Relaxed structures: Co4NiCu2

The amount of Ir in Co4NiCu2 was varied, by putting it in place of one Co atom (next to 6 Co, 3 Cu and 3 Ni) in cells of 28 and 7 atoms. In each cell the atoms and the lattice relaxed.

Ir substituting for Co (next to 6 Co, 3 Cu and 3 Ni) in Co4NiCu2 (R3m), 6.25% Ir, spin-polarized, relaxed in r2SCAN:
{"group": "R3m", "cell": {"a": 4.969, "c": 43.702}, "sites": [["Co", "3a", 0, 0, 0.0736], ["Co", "3a", 0, 0, 0.6435], ["Co", "3a", 0, 0, 0.785], ["Co", "9b", 0.0007, 0.5003, 0.6435], ["Co", "9b", 0.0007, 0.5003, 0.0735], ["Co", "9b", 0.1668, 0.3336, 0.5457], ["Co", "9b", 0.1668, 0.3337, 0.1186], ["Cu", "3a", 0, 0, 0.3583], ["Cu", "3a", 0, 0, 0.9282], ["Cu", "9b", 0.0001, 0.5, 0.3584], ["Cu", "9b", 0.1677, 0.3354, 0.2621], ["Ir", "3a", 0, 0, 0.2126], ["Ni", "3a", 0, 0, 0.4987], ["Ni", "9b", 0.0029, 0.5014, 0.4982]]}

Ir substituting for Co (next to 6 Co, 3 Cu and 3 Ni) in Co4NiCu2 (R3m), 6.25% Ir, spin-polarized, relaxed in PBEsol:
{"group": "R3m", "cell": {"a": 4.941, "c": 42.991}, "sites": [["Co", "3a", 0, 0, 0.2151], ["Co", "3a", 0, 0, 0.3565], ["Co", "3a", 0, 0, 0.9266], ["Co", "9b", 0.0003, 0.5001, 0.2148], ["Co", "9b", 0.1667, 0.3334, 0.1209], ["Co", "9b", 0.1668, 0.3336, 0.26], ["Co", "9b", 0.167, 0.334, 0.6899], ["Cu", "3a", 0, 0, 0.0717], ["Cu", "3a", 0, 0, 0.6419], ["Cu", "9b", 0, 0.5, 0.6419], ["Cu", "9b", 0.0027, 0.5013, 0.0711], ["Ir", "3a", 0, 0, 0.7871], ["Ni", "3a", 0, 0, 0.501], ["Ni", "9b", 0.1683, 0.3365, 0.8347]]}

Ir substituting for Co (next to 6 Co, 3 Cu and 3 Ni) in Co4NiCu2 (R3m), 25% Ir, spin-polarized, relaxed in r2SCAN:
7
Lattice="2.5571 0 0 -1.2786 -2.2145 0 0 1.4764 -14.4929" pbc="T T T"
Ni 1.279 -0.738 -14.36
Co 0 0 -12.365
Co 1.279 0.738 -10.426
Cu 1.279 -0.738 -8.343
Co 0 0 -6.271
Cu 0 -1.476 -4.216
Ir 1.279 -0.738 -1.99

Ir substituting for Co (next to 6 Co, 3 Cu and 3 Ni) in Co4NiCu2 (R3m), 25% Ir, spin-polarized, relaxed in PBEsol:
7
Lattice="2.5424 0 0 -1.2712 -2.2018 0 0 1.4678 -14.3209" pbc="T T T"
Ni 1.271 -0.734 -14.182
Co 0 0 -12.199
Co 1.271 0.734 -10.294
Cu 1.271 -0.734 -8.237
Co 0 0 -6.208
Cu 0 -1.468 -4.187
Ir 1.271 -0.734 -1.978
